Relaxed structures: MnSnO3

In MnSnO3 at 2.5 GPa, every Sn atom was replaced by Si, Ti or Pb. Each began in the structure of MnSnO3, and the atoms and the lattice relaxed at 2.5 GPa within its symmetry.

MnTiO3 (R3c), at 2.5 GPa, spin-polarized, relaxed in PBEsol (VASP):
{"group": "R3c", "cell": {"a": 5.13, "c": 13.645}, "sites": [["Mn", "6a", 0, 0, 0.1362], ["O", "18b", 0.05, 0.3449, 0.9194], ["Ti", "6a", 0, 0, 0.3556]]}

MnPbO3 (R-3c), at 2.5 GPa, spin-polarized, relaxed in PBEsol (VASP):
{"group": "R-3c", "cell": {"a": 5.413, "c": 13.081}, "sites": [["Mn", "6b", 0, 0, 0], ["O", "18e", 0, 0.4576, 0.75], ["Pb", "6a", 0, 0, 0.25]]}
